Tetragonal MgAg2ZrSe4 from first principles

This crystal was modelled from MgAg2TiSe4 (I-4) by replacing Ti by Zr.

How was it computed?
HSE06: hybrid DFT (our DFT code), gave the structure
r2SCAN: meta-GGA DFT (our DFT code), relaxed for itself
PBEsol+SOC: plane-wave DFT (VASP), at the HSE06 geometry
PET-OMat-S: machine-learned potential, relaxed for itself

Computing times, on virtual CPUs of a shared AMD EPYC server
Method | k-points | One run
HSE06 (our DFT code) | 3×3×3 | 94 s on 1 CPU
r2SCAN (our DFT code) | 6×6×6 | 1.8 min on 1 CPU
PBEsol+SOC (VASP) | 6×6×6 | not given
r2SCAN+D3(BJ) (our DFT code) | 6×6×6 | 70 s on 1 CPU
HSE12s (our DFT code) | 3×3×3 | 1.7 min on 1 CPU
PET-OMat-S | n/a | under 1 s on 1 CPU
One run is the wall time to compute the 8-atom cell from scratch, at fixed geometry with those k-points, plus any analysis of its bands, orbitals and charges, which differs between methods. Semilocal runs correct the energies, forces and stresses of HSE06 (our DFT code) and HSE12s (our DFT code) for a coarse k-mesh, and a single run's time leaves them out.

The HSE06 k-mesh is coarse, which can put its gap about 0.05 eV off.

Where are the atoms?
The crystal is tetragonal (I-4). Its primitive cell in extended XYZ format, in Å:
8
Lattice="-3.0479 3.0479 5.9676 3.0479 -3.0479 5.9676 3.0479 3.0479 -5.9676" pbc="T T T"
Mg 0 0 5.968
Zr 0 3.048 2.984
Se 1.542 -1.413 7.472
Se 1.635 1.506 -1.505
Se 1.506 4.461 1.505
Se 1.413 1.542 4.463
Ag 0 0 0
Ag 3.048 0 2.984

Mg has 4 Se at 2.58 Å; Zr has 4 Se at 2.54 Å; Ag has 4 Se at 2.68 to 2.69 Å.

What does the calculation predict?
Property | HSE06 | r2SCAN | PBEsol+SOC | PET-OMat-S
Band gap (eV) | 2.59 | 1.96 | 1.57 | n/a
Formation energy (eV/atom) | −0.924 | −0.919 | n/a | −0.779
Volume per atom (Å³) | 27.72 | 27.44 | n/a | 28.02
Bulk modulus (GPa) | 46 | 49 | n/a | 45
Harmonic-mean electron mass (m_e) | 0.778 | 0.869 | n/a | n/a
Harmonic-mean hole mass (m_e) | 1.11 | 1.15 | n/a | n/a
Shear modulus (GPa) | 11 | 10 | n/a | 10
Debye temperature from elasticity (K) | 164 | 158 | n/a | 161
Highest TO phonon at Γ (cm⁻¹) | n/a | n/a | n/a | 260

In HSE06 the gap is indirect.

What is known of its stability?
At 0 K, PBEsol in our DFT code finds no imaginary vibration at the zone centre.